Computed properties of Zn3Ru (P63/mmc)

Zn3Ru was modelled from Mg3Ru (P63/mmc) by replacing Mg by Zn.

Method
The DFT code relaxed the cell in PBEsol, with the DFT code's soft PAW datasets, plane waves to 420 eV, Gaussian smearing of 0.1 eV. A copy was also relaxed with the hybrid HSE06 and the machine-learned potential MACE-MPA-0.

Computing times, on virtual CPUs of a shared AMD EPYC server
Method | k-points | One run
PBEsol | 8×8×8 | 31 s on 1 CPU
r2SCAN | 8×8×8 | 40 s on 1 CPU
HSE03 | 7×7×7 | 43 s on 6 CPUs
HSE06 | 7×7×7 | 43 s on 6 CPUs
MACE-MPA-0 | n/a | under 1 s on 1 CPU
PBEsol+DMFT (w2dynamics) | 10×8×8 | not given
One run is the wall time to compute the 8-atom cell from scratch, at fixed geometry with those k-points, plus any analysis of its bands, orbitals and charges, which differs between methods. DMFT's k-points and times are for primitive cells, which can have fewer atoms, and one run covers its bands and all the iterations of its loop.

The resistivity is only the part that phonons cause in a perfect, ordered crystal, by the Boltzmann equation with harmonic phonons and no thermal expansion. In tests, half of 74 compounds measured 1.1 to 2 times r2SCAN's value, or 1.2 to 2.1 times PBEsol's, in part from their defects. A quarter measured more, carbides often several times as much, and a few about a third less than was computed. The mean over directions is the inverse of the mean conductivity, and is near a polycrystal's value. HSE06 tends to make a metal's bands too wide and its moments too large, so a GGA is often nearer to measurement.

Properties
Formation energy (eV/atom): PBEsol gives −0.102, HSE06 gives −0.143, MACE-MPA-0 gives −0.114
Volume per atom (Å³): PBEsol gives 13.23, HSE06 gives 13.68, MACE-MPA-0 gives 13.82
Resistivity from phonons at 300 K (mean over directions), in μΩ cm: PBEsol gives 20.7
Bulk modulus (GPa): PBEsol gives 157, MACE-MPA-0 gives 136

It has no band gap in PBEsol. It has none in HSE03 or HSE06 either. Dynamical mean-field theory (PBEsol+DMFT in w2dynamics; U = 4.7 eV and J = 0.62 eV on Ru d) describes the paramagnet at 600 K. Such results depend on U and J. The paramagnet is a Fermi liquid. It has a mass enhancement of 1.1 and no large unscreened d moment.

Stability
At 0 K, PBEsol finds no imaginary vibration in a supercell of 96 atoms.

Structure
The crystal is hexagonal (P63/mmc). Its primitive cell in POSCAR format:
Zn3Ru
1.0
5.3216 0 0
-2.6608 4.6087 0
0 0 4.3169
Zn Ru
6 2
Direct
0.8306 0.6611 0.25
0.1694 0.3389 0.75
0.1694 0.8306 0.75
0.8306 0.1694 0.25
0.3389 0.1694 0.25
0.6611 0.8306 0.75
0.3333 0.6667 0.25
0.6667 0.3333 0.75